Relaxed structures: C3H9ClSi

In C3H9ClSi at 4 GPa, every Si atom was replaced by Ge, Sn or Pb. Each began in the structure of C3H9ClSi, and the atoms and the lattice relaxed at 4 GPa within its symmetry.

C3H9ClGe (P21/m), at 4 GPa, relaxed in HSE06+D3 (VASP):
{"group": "P2_1/m", "cell": {"a": 5.739, "b": 7.061, "c": 6.166, "beta": 90.94}, "sites": [["C", "2e", 0.2364, 0.75, 0.3765], ["C", "4f", 0.241, 0.5213, 0.8271], ["Cl", "2e", 0.2952, 0.25, 0.3217], ["Ge", "2e", 0.3191, 0.75, 0.6784], ["H", "2e", 0.0478, 0.75, 0.3602], ["H", "4f", 0.0525, 0.51, 0.8308], ["H", "4f", 0.3044, 0.6237, 0.3002], ["H", "4f", 0.3089, 0.5226, 0.9921], ["H", "4f", 0.3097, 0.1003, 0.7415]]}

C3H9ClGe (P21/m), at 4 GPa, relaxed in rVV10 (our DFT code):
{"group": "P2_1/m", "cell": {"a": 5.716, "b": 7.061, "c": 6.144, "beta": 90.72}, "sites": [["C", "2e", 0.24, 0.75, 0.368], ["C", "4f", 0.2418, 0.5165, 0.8263], ["Cl", "2e", 0.2831, 0.25, 0.3234], ["Ge", "2e", 0.3198, 0.75, 0.6765], ["H", "2e", 0.0496, 0.75, 0.3517], ["H", "4f", 0.0514, 0.5068, 0.8318], ["H", "4f", 0.3094, 0.104, 0.7352], ["H", "4f", 0.3097, 0.6226, 0.2925], ["H", "4f", 0.3126, 0.5151, 0.9918]]}

C3H9ClGe (P21/m), at 4 GPa, relaxed in r2SCAN+D3(BJ) (our DFT code):
{"group": "P2_1/m", "cell": {"a": 5.68, "b": 7.043, "c": 6.125, "beta": 90.79}, "sites": [["C", "2e", 0.24, 0.75, 0.3719], ["C", "4f", 0.2417, 0.5195, 0.8253], ["Cl", "2e", 0.288, 0.25, 0.3221], ["Ge", "2e", 0.3203, 0.75, 0.6769], ["H", "2e", 0.0498, 0.75, 0.3542], ["H", "4f", 0.0514, 0.5086, 0.8302], ["H", "4f", 0.3096, 0.6234, 0.296], ["H", "4f", 0.31, 0.1012, 0.7363], ["H", "4f", 0.3113, 0.5186, 0.9906]]}

C3H9ClPb (P21/m), at 4 GPa, relaxed in HSE06+D3 (VASP):
{"group": "P2_1/m", "cell": {"a": 5.815, "b": 7.418, "c": 6.058, "beta": 93.13}, "sites": [["C", "2e", 0.2329, 0.25, 0.3284], ["C", "4f", 0.2545, 0.0045, 0.8408], ["Cl", "2e", 0.2485, 0.75, 0.3357], ["H", "2e", 0.1368, 0.25, 0.1698], ["H", "4f", 0.0966, 0.033, 0.744], ["H", "4f", 0.1969, 0.1295, 0.4211], ["H", "4f", 0.2203, 0.5113, 0.0138], ["H", "4f", 0.3819, 0.108, 0.8149], ["Pb", "2e", 0.4005, 0.75, 0.735]]}

C3H9ClPb (P21/m), at 4 GPa, relaxed in rVV10 (our DFT code):
{"group": "P2_1/m", "cell": {"a": 5.818, "b": 7.413, "c": 6.047, "beta": 92.71}, "sites": [["C", "2e", 0.2181, 0.25, 0.3353], ["C", "4f", 0.2533, 0.0104, 0.8452], ["Cl", "2e", 0.2502, 0.75, 0.3289], ["H", "2e", 0.1229, 0.25, 0.1756], ["H", "4f", 0.0948, 0.0368, 0.7471], ["H", "4f", 0.185, 0.128, 0.429], ["H", "4f", 0.2197, 0.5083, 0.0194], ["H", "4f", 0.3824, 0.1136, 0.8176], ["Pb", "2e", 0.4068, 0.75, 0.737]]}

C3H9ClPb (P21/m), at 4 GPa, relaxed in r2SCAN+D3(BJ) (our DFT code):
{"group": "P2_1/m", "cell": {"a": 5.775, "b": 7.409, "c": 5.986, "beta": 93.27}, "sites": [["C", "2e", 0.2226, 0.25, 0.3316], ["C", "4f", 0.2556, 0.0069, 0.8449], ["Cl", "2e", 0.2497, 0.75, 0.3345], ["H", "2e", 0.1226, 0.25, 0.1727], ["H", "4f", 0.0951, 0.031, 0.7472], ["H", "4f", 0.1899, 0.1292, 0.4264], ["H", "4f", 0.2243, 0.5077, 0.0205], ["H", "4f", 0.3819, 0.1107, 0.814], ["Pb", "2e", 0.4074, 0.75, 0.7414]]}
